Relaxed structures: CuC2N2S2

In CuC2N2S2, every S atom was replaced by O, Se or Te. Each began in the structure of CuC2N2S2, and the atoms and the lattice relaxed within its symmetry.

CuC2N2S2 (P-1), spin-polarized, not the ground state, relaxed in r2SCAN+D3(BJ):
{"group": "P-1", "cell": {"a": 3.866, "b": 5.426, "c": 5.997, "alpha": 79.42, "beta": 85.86, "gamma": 71.86}, "sites": [["C", "2i", 0.2287, 0.5114, 0.7855], ["Cu", "1a", 0, 0, 0], ["N", "2i", 0.1508, 0.7166, 0.8421], ["S", "2i", 0.3333, 0.222, 0.7125]]}

CuC2N2S2 (P-1), spin-polarized, not the ground state, relaxed in rVV10:
{"group": "P-1", "cell": {"a": 3.94, "b": 5.494, "c": 5.973, "alpha": 80.93, "beta": 85.67, "gamma": 71.27}, "sites": [["C", "2i", 0.2308, 0.5073, 0.7811], ["Cu", "1a", 0, 0, 0], ["N", "2i", 0.1549, 0.7122, 0.8418], ["S", "2i", 0.3339, 0.2181, 0.7032]]}

CuC2N2S2 (P-1), spin-polarized, not the ground state, relaxed in HSE06+D3(BJ):
{"group": "P-1", "cell": {"a": 3.867, "b": 5.412, "c": 5.961, "alpha": 78.8, "beta": 86.18, "gamma": 72.14}, "sites": [["C", "2i", 0.227, 0.5112, 0.7846], ["Cu", "1a", 0, 0, 0], ["N", "2i", 0.1505, 0.7145, 0.8409], ["S", "2i", 0.3317, 0.2214, 0.7114]]}

CuC2N2O2 (P-1), spin-polarized, not the ground state, relaxed in r2SCAN+D3(BJ):
{"group": "P-1", "cell": {"a": 3.526, "b": 5.068, "c": 5.515, "alpha": 66.08, "beta": 83.65, "gamma": 75.26}, "sites": [["C", "2i", 0.2275, 0.5508, 0.7694], ["Cu", "1a", 0, 0, 0], ["N", "2i", 0.1657, 0.7787, 0.7909], ["O", "2i", 0.2955, 0.3152, 0.7442]]}

CuC2N2O2 (P-1), spin-polarized, not the ground state, relaxed in rVV10:
{"group": "P-1", "cell": {"a": 3.592, "b": 5.135, "c": 5.494, "alpha": 66.99, "beta": 84.57, "gamma": 75.09}, "sites": [["C", "2i", 0.2231, 0.5521, 0.7647], ["Cu", "1a", 0, 0, 0], ["N", "2i", 0.152, 0.7791, 0.7883], ["O", "2i", 0.2966, 0.3178, 0.7367]]}

CuC2N2O2 (P-1), spin-polarized, not the ground state, relaxed in HSE06+D3(BJ):
{"group": "P-1", "cell": {"a": 3.666, "b": 5.065, "c": 5.541, "alpha": 65.11, "beta": 82.98, "gamma": 76.06}, "sites": [["C", "2i", 0.2305, 0.5513, 0.7722], ["Cu", "1a", 0, 0, 0], ["N", "2i", 0.1751, 0.7761, 0.7955], ["O", "2i", 0.2915, 0.3177, 0.7471]]}

CuC2N2Se2 (P-1), spin-polarized, relaxed in r2SCAN+D3(BJ):
{"group": "P-1", "cell": {"a": 4.012, "b": 5.57, "c": 6.204, "alpha": 80.82, "beta": 86.02, "gamma": 71.51}, "sites": [["C", "2i", 0.2286, 0.5176, 0.791], ["Cu", "1a", 0, 0, 0], ["N", "2i", 0.1504, 0.7147, 0.8536], ["Se", "2i", 0.3419, 0.21, 0.7062]]}

CuC2N2Se2 (P-1), spin-polarized, relaxed in rVV10:
{"group": "P-1", "cell": {"a": 4.034, "b": 5.657, "c": 6.225, "alpha": 82.44, "beta": 86.22, "gamma": 70.98}, "sites": [["C", "2i", 0.2304, 0.5159, 0.7868], ["Cu", "1a", 0, 0, 0], ["N", "2i", 0.1532, 0.7123, 0.8527], ["Se", "2i", 0.3458, 0.2061, 0.6983]]}

CuC2N2Se2 (P-1), spin-polarized, relaxed in HSE06+D3(BJ):
{"group": "P-1", "cell": {"a": 3.985, "b": 5.556, "c": 6.127, "alpha": 80.35, "beta": 86.4, "gamma": 71.7}, "sites": [["C", "2i", 0.2275, 0.5163, 0.789], ["Cu", "1a", 0, 0, 0], ["N", "2i", 0.1506, 0.7119, 0.8514], ["Se", "2i", 0.341, 0.2082, 0.7036]]}

CuC2N2Te2 (P-1), unstable to distortion according to a learned potential, relaxed in rVV10:
{"group": "P-1", "cell": {"a": 3.474, "b": 6.048, "c": 7.506, "alpha": 85.61, "beta": 88.14, "gamma": 73.68}, "sites": [["C", "2i", 0.2173, 0.5351, 0.2072], ["Cu", "1a", 0, 0, 0], ["N", "2i", 0.1319, 0.7176, 0.1297], ["Te", "2i", 0.3736, 0.2051, 0.3241]]}

CuC2N2Se2 (P-1), held on the lattice of CuC2N2S2, spin-polarized, relaxed in r2SCAN+D3(BJ):
{"group": "P-1", "cell": {"a": 3.866, "b": 5.426, "c": 5.998, "alpha": 79.4, "beta": 85.87, "gamma": 71.86}, "sites": [["C", "2i", 0.238, 0.5162, 0.7813], ["Cu", "1a", 0, 0, 0], ["N", "2i", 0.152, 0.7132, 0.8507], ["Se", "2i", 0.3593, 0.2052, 0.693]]}

CuC2N2Se2 (P-1), held on the lattice of CuC2N2S2, spin-polarized, relaxed in rVV10:
{"group": "P-1", "cell": {"a": 3.941, "b": 5.493, "c": 5.973, "alpha": 80.9, "beta": 85.68, "gamma": 71.28}, "sites": [["C", "2i", 0.2417, 0.5121, 0.7776], ["Cu", "1a", 0, 0, 0], ["N", "2i", 0.1565, 0.709, 0.8511], ["Se", "2i", 0.3667, 0.1977, 0.6854]]}

CuC2N2Se2 (P-1), held on the lattice of CuC2N2S2, spin-polarized, relaxed in HSE06+D3(BJ):
{"group": "P-1", "cell": {"a": 3.867, "b": 5.413, "c": 5.959, "alpha": 78.86, "beta": 86.17, "gamma": 72.13}, "sites": [["C", "2i", 0.2366, 0.5158, 0.7806], ["Cu", "1a", 0, 0, 0], ["N", "2i", 0.1516, 0.7112, 0.8495], ["Se", "2i", 0.358, 0.2046, 0.6919]]}
